Zr8Pt2AgAu (I4/mmm)

Zr8Pt2AgAu was modelled from Zr4PtAg (P4/mmm) by replacing 50% of the Ag by Au in an ordered pattern.

Method
Structure relaxed by r2SCAN in our DFT code. Relaxed separately: the hybrid HSE06 (our DFT code), PBEsol (our DFT code) and the machine-learned potential PET-OMat-S.

Computing times, on virtual CPUs of a shared AMD EPYC server
Method | k-points | One run
r2SCAN (our DFT code) | 7×7×7 | 1.7 min on 1 CPU
PBEsol (our DFT code) | 7×7×7 | 70 s on 1 CPU
MS2 (VASP) | 7×7×7 | not given
HSE06 (our DFT code) | 7×7×7 | 59 s on 16 CPUs
PET-OMat-S | n/a | under 1 s on 1 CPU
One run is the wall time to compute the 12-atom cell from scratch, at fixed geometry with those k-points, plus any analysis of its bands, orbitals and charges, which differs between methods.

HSE06 tends to make a metal's bands too wide and its moments too large, so a GGA is often nearer to measurement. The density of states is a broadened average over interpolated bands, and can be 20% or more from the value at the Fermi level itself.

Properties
Property | Method and value
Formation energy (eV/atom) | r2SCAN gives −0.536, HSE06 gives −0.549, PBEsol gives −0.504, PET-OMat-S gives −0.498
Volume per atom (Å³) | r2SCAN gives 20.61, HSE06 gives 20.57, PBEsol gives 20.01, PET-OMat-S gives 20.80
Bulk modulus (GPa) | PBEsol gives 136, PET-OMat-S gives 117
Density of states within 0.4 eV of E_F (states/eV per atom) | r2SCAN gives 0.59, HSE06 gives 0.46, PBEsol gives 0.65
Shear modulus (GPa) | PBEsol gives 52, PET-OMat-S gives 44
Debye temperature from elasticity (K) | PBEsol gives 283, PET-OMat-S gives 263

It has no band gap in r2SCAN, and the states at the Fermi level are mainly Zr d. It has none in HSE06 either. The force field EAM disagrees on the shear modulus, giving 24 GPa.

Stability
At 0 K, r2SCAN finds no imaginary vibration at the zone centre, though PET-OMat-S finds a vibration that is very soft or unstable.

Structure
The crystal is tetragonal, I4/mmm (No. 139), with a = 4.720 Å, c = 22.210 Å. Its sites are Zr 8g (0, 1/2, 0.0834), 4e (0, 0, 0.3244), 4e (0, 0, 0.1749); Au 2b (0, 0, 1/2); Ag 2a (0, 0, 0); Pt 4d (0, 1/2, 1/4).